Monoclinic Sn5CuO6 from first principles

Sn5CuO6 was derived from Sn5ZnO6 (Pm; itself made from SnO by substitution) by replacing Zn by Cu.

VASP relaxed the cell in r2SCAN+D3(BJ), with PBE PAW potentials (O, Cu, Sn_d), a 520 eV cutoff, Gaussian smearing of 0.1 eV.

Computing times, on virtual CPUs of a shared server
Method | k-points | One run
r2SCAN+D3(BJ) (VASP) | 5×8×4 | not given
r2SCAN+D3(BJ) (GPAW) | 5×8×4 | 8.6 min on 8 CPUs
rSCAN (VASP) | 5×8×4 | not given
One run is the wall time to compute the 12-atom cell from scratch, at fixed geometry with those k-points, plus any analysis of its bands, orbitals and charges, which differs between methods.

The density of states is a broadened average over interpolated bands, and can be 20% or more from the value at the Fermi level itself.

data_Sn5CuO6
_symmetry_space_group_name_H-M 'Pm'
_symmetry_Int_Tables_number 6
_cell_length_a 5.973
_cell_length_b 3.92
_cell_length_c 8.744
_cell_angle_alpha 90
_cell_angle_beta 94.35
_cell_angle_gamma 90
loop_
_atom_site_label
_atom_site_fract_x
_atom_site_fract_y
_atom_site_fract_z
O1 0.1797 0.5 0.829
O2 0.9949 0 0.9953
O3 0.4915 0.5 0.4986
O4 0.306 0 0.6517
O5 0.8305 0.5 0.1734
O6 0.6424 0 0.3247
Cu1 0.9541 0.5 0.9754
Sn1 0.329 0 0.905
Sn2 0.4931 0.5 0.2457
Sn3 0.6443 0 0.5739
Sn4 0.983 0 0.2456
Sn5 0.1515 0.5 0.5818

Property | r2SCAN+D3(BJ)
Formation energy (eV/atom) | −1.264
Volume per atom (Å³) | 17.01
Density of states within 0.4 eV of E_F (states/eV per atom) | 0.17

It has no band gap in r2SCAN+D3(BJ), and the states at the Fermi level are mainly Cu d and O p.